Relaxed structures: NbSiC2

In NbSiC2, every Nb atom was replaced by V, Cr or W. Each began in the structure of NbSiC2, and the atoms and the lattice relaxed within its symmetry.

NbSiC2 (P3m1), relaxed in optB86b-vdW (VASP):
{"group": "P3m1", "cell": {"a": 3.206, "c": 16.495}, "sites": [["C", "1a", 0, 0, 0.2325], ["C", "1a", 0, 0, 0.5358], ["C", "1b", "1/3", "2/3", 0.3832], ["C", "1b", "1/3", "2/3", 0.8676], ["C", "1c", "2/3", "1/3", 0.0522], ["C", "1c", "2/3", "1/3", 0.6865], ["Nb", "1b", "1/3", "2/3", 0.9949], ["Nb", "1c", "2/3", "1/3", 0.1758], ["Nb", "1c", "2/3", "1/3", 0.8184], ["Si", "1a", 0, 0, 0.3473], ["Si", "1a", 0, 0, 0.6525], ["Si", "1b", "1/3", "2/3", 0.4995]]}

NbSiC2 (P3m1), relaxed in LAK (VASP):
{"group": "P3m1", "cell": {"a": 3.225, "c": 16.548}, "sites": [["C", "1a", 0, 0, 0.2334], ["C", "1a", 0, 0, 0.5354], ["C", "1b", "1/3", "2/3", 0.3833], ["C", "1b", "1/3", "2/3", 0.8674], ["C", "1c", "2/3", "1/3", 0.0528], ["C", "1c", "2/3", "1/3", 0.6854], ["Nb", "1b", "1/3", "2/3", 0.9958], ["Nb", "1c", "2/3", "1/3", 0.1766], ["Nb", "1c", "2/3", "1/3", 0.8182], ["Si", "1a", 0, 0, 0.3474], ["Si", "1a", 0, 0, 0.6516], ["Si", "1b", "1/3", "2/3", 0.499]]}

VSiC2 (P3m1), relaxed in r2SCAN (VASP):
{"group": "P3m1", "cell": {"a": 3.108, "c": 15.56}, "sites": [["C", "1a", 0, 0, 0.2177], ["C", "1a", 0, 0, 0.5404], ["C", "1b", "1/3", "2/3", 0.3785], ["C", "1b", "1/3", "2/3", 0.8695], ["C", "1c", "2/3", "1/3", 0.0436], ["C", "1c", "2/3", "1/3", 0.7004], ["Si", "1a", 0, 0, 0.3392], ["Si", "1a", 0, 0, 0.6632], ["Si", "1b", "1/3", "2/3", 0.501], ["V", "1b", "1/3", "2/3", 0.9953], ["V", "1c", "2/3", "1/3", 0.1673], ["V", "1c", "2/3", "1/3", 0.8301]]}

VSiC2 (P3m1), relaxed in PBEsol (GPAW):
{"group": "P3m1", "cell": {"a": 3.106, "c": 15.524}, "sites": [["C", "1a", 0, 0, 0.2164], ["C", "1a", 0, 0, 0.5409], ["C", "1b", "1/3", "2/3", 0.3782], ["C", "1b", "1/3", "2/3", 0.8695], ["C", "1c", "2/3", "1/3", 0.0431], ["C", "1c", "2/3", "1/3", 0.7019], ["Si", "1a", 0, 0, 0.3386], ["Si", "1a", 0, 0, 0.6642], ["Si", "1b", "1/3", "2/3", 0.5012], ["V", "1b", "1/3", "2/3", 0.9947], ["V", "1c", "2/3", "1/3", 0.1664], ["V", "1c", "2/3", "1/3", 0.831]]}

VSiC2 (P3m1), relaxed in optB86b-vdW (VASP):
{"group": "P3m1", "cell": {"a": 3.112, "c": 15.58}, "sites": [["C", "1a", 0, 0, 0.2169], ["C", "1a", 0, 0, 0.5408], ["C", "1b", "1/3", "2/3", 0.3783], ["C", "1b", "1/3", "2/3", 0.8696], ["C", "1c", "2/3", "1/3", 0.0433], ["C", "1c", "2/3", "1/3", 0.7013], ["Si", "1a", 0, 0, 0.3388], ["Si", "1a", 0, 0, 0.6639], ["Si", "1b", "1/3", "2/3", 0.5011], ["V", "1b", "1/3", "2/3", 0.9949], ["V", "1c", "2/3", "1/3", 0.1667], ["V", "1c", "2/3", "1/3", 0.8306]]}

VSiC2 (P3m1), relaxed in LAK (VASP):
{"group": "P3m1", "cell": {"a": 3.124, "c": 15.693}, "sites": [["C", "1a", 0, 0, 0.2195], ["C", "1a", 0, 0, 0.5403], ["C", "1b", "1/3", "2/3", 0.3794], ["C", "1b", "1/3", "2/3", 0.8691], ["C", "1c", "2/3", "1/3", 0.0439], ["C", "1c", "2/3", "1/3", 0.6987], ["Si", "1a", 0, 0, 0.3403], ["Si", "1a", 0, 0, 0.6624], ["Si", "1b", "1/3", "2/3", 0.5013], ["V", "1b", "1/3", "2/3", 0.9952], ["V", "1c", "2/3", "1/3", 0.1676], ["V", "1c", "2/3", "1/3", 0.8284]]}

WSiC2 (P3m1), relaxed in r2SCAN (VASP):
{"group": "P3m1", "cell": {"a": 3.108, "c": 16.546}, "sites": [["C", "1a", 0, 0, 0.2328], ["C", "1a", 0, 0, 0.5354], ["C", "1b", "1/3", "2/3", 0.3832], ["C", "1b", "1/3", "2/3", 0.8727], ["C", "1c", "2/3", "1/3", 0.0537], ["C", "1c", "2/3", "1/3", 0.6873], ["Si", "1a", 0, 0, 0.3474], ["Si", "1a", 0, 0, 0.6514], ["Si", "1b", "1/3", "2/3", 0.4991], ["W", "1b", "1/3", "2/3", 0.994], ["W", "1c", "2/3", "1/3", 0.1741], ["W", "1c", "2/3", "1/3", 0.8152]]}

WSiC2 (P3m1), relaxed in PBEsol (GPAW):
{"group": "P3m1", "cell": {"a": 3.098, "c": 16.536}, "sites": [["C", "1a", 0, 0, 0.232], ["C", "1a", 0, 0, 0.5359], ["C", "1b", "1/3", "2/3", 0.3831], ["C", "1b", "1/3", "2/3", 0.8729], ["C", "1c", "2/3", "1/3", 0.0531], ["C", "1c", "2/3", "1/3", 0.6888], ["Si", "1a", 0, 0, 0.347], ["Si", "1a", 0, 0, 0.652], ["Si", "1b", "1/3", "2/3", 0.4992], ["W", "1b", "1/3", "2/3", 0.9935], ["W", "1c", "2/3", "1/3", 0.1733], ["W", "1c", "2/3", "1/3", 0.8153]]}

WSiC2 (P3m1), relaxed in optB86b-vdW (VASP):
{"group": "P3m1", "cell": {"a": 3.108, "c": 16.633}, "sites": [["C", "1a", 0, 0, 0.2332], ["C", "1a", 0, 0, 0.5357], ["C", "1b", "1/3", "2/3", 0.3835], ["C", "1b", "1/3", "2/3", 0.8727], ["C", "1c", "2/3", "1/3", 0.0535], ["C", "1c", "2/3", "1/3", 0.6876], ["Si", "1a", 0, 0, 0.3476], ["Si", "1a", 0, 0, 0.6514], ["Si", "1b", "1/3", "2/3", 0.4992], ["W", "1b", "1/3", "2/3", 0.9933], ["W", "1c", "2/3", "1/3", 0.1738], ["W", "1c", "2/3", "1/3", 0.8147]]}

WSiC2 (P3m1), relaxed in LAK (VASP):
{"group": "P3m1", "cell": {"a": 3.125, "c": 16.627}, "sites": [["C", "1a", 0, 0, 0.2335], ["C", "1a", 0, 0, 0.535], ["C", "1b", "1/3", "2/3", 0.3832], ["C", "1b", "1/3", "2/3", 0.8728], ["C", "1c", "2/3", "1/3", 0.0542], ["C", "1c", "2/3", "1/3", 0.6863], ["Si", "1a", 0, 0, 0.3477], ["Si", "1a", 0, 0, 0.651], ["Si", "1b", "1/3", "2/3", 0.4988], ["W", "1b", "1/3", "2/3", 0.9943], ["W", "1c", "2/3", "1/3", 0.1744], ["W", "1c", "2/3", "1/3", 0.815]]}

VSiC2 (P3m1), held on the lattice of NbSiC2, relaxed in r2SCAN (VASP):
{"group": "P3m1", "cell": {"a": 3.207, "c": 16.455}, "sites": [["C", "1a", 0, 0, 0.218], ["C", "1a", 0, 0, 0.5394], ["C", "1b", "1/3", "2/3", 0.3781], ["C", "1b", "1/3", "2/3", 0.8703], ["C", "1c", "2/3", "1/3", 0.0448], ["C", "1c", "2/3", "1/3", 0.6997], ["Si", "1a", 0, 0, 0.3389], ["Si", "1a", 0, 0, 0.662], ["Si", "1b", "1/3", "2/3", 0.5002], ["V", "1b", "1/3", "2/3", 0.9967], ["V", "1c", "2/3", "1/3", 0.1678], ["V", "1c", "2/3", "1/3", 0.8302]]}

VSiC2 (P3m1), held on the lattice of NbSiC2, relaxed in PBEsol (GPAW):
{"group": "P3m1", "cell": {"a": 3.194, "c": 16.392}, "sites": [["C", "1a", 0, 0, 0.217], ["C", "1a", 0, 0, 0.54], ["C", "1b", "1/3", "2/3", 0.378], ["C", "1b", "1/3", "2/3", 0.8704], ["C", "1c", "2/3", "1/3", 0.0445], ["C", "1c", "2/3", "1/3", 0.7012], ["Si", "1a", 0, 0, 0.3385], ["Si", "1a", 0, 0, 0.6629], ["Si", "1b", "1/3", "2/3", 0.5005], ["V", "1b", "1/3", "2/3", 0.9957], ["V", "1c", "2/3", "1/3", 0.1669], ["V", "1c", "2/3", "1/3", 0.8307]]}

VSiC2 (P3m1), held on the lattice of NbSiC2, relaxed in optB86b-vdW (VASP):
{"group": "P3m1", "cell": {"a": 3.206, "c": 16.494}, "sites": [["C", "1a", 0, 0, 0.2173], ["C", "1a", 0, 0, 0.5398], ["C", "1b", "1/3", "2/3", 0.378], ["C", "1b", "1/3", "2/3", 0.8704], ["C", "1c", "2/3", "1/3", 0.0448], ["C", "1c", "2/3", "1/3", 0.7008], ["Si", "1a", 0, 0, 0.3386], ["Si", "1a", 0, 0, 0.6627], ["Si", "1b", "1/3", "2/3", 0.5004], ["V", "1b", "1/3", "2/3", 0.996], ["V", "1c", "2/3", "1/3", 0.1671], ["V", "1c", "2/3", "1/3", 0.8305]]}

VSiC2 (P3m1), held on the lattice of NbSiC2, relaxed in LAK (VASP):
{"group": "P3m1", "cell": {"a": 3.225, "c": 16.549}, "sites": [["C", "1a", 0, 0, 0.2193], ["C", "1a", 0, 0, 0.5394], ["C", "1b", "1/3", "2/3", 0.3787], ["C", "1b", "1/3", "2/3", 0.87], ["C", "1c", "2/3", "1/3", 0.0449], ["C", "1c", "2/3", "1/3", 0.6985], ["Si", "1a", 0, 0, 0.3397], ["Si", "1a", 0, 0, 0.6613], ["Si", "1b", "1/3", "2/3", 0.5004], ["V", "1b", "1/3", "2/3", 0.9966], ["V", "1c", "2/3", "1/3", 0.1681], ["V", "1c", "2/3", "1/3", 0.829]]}
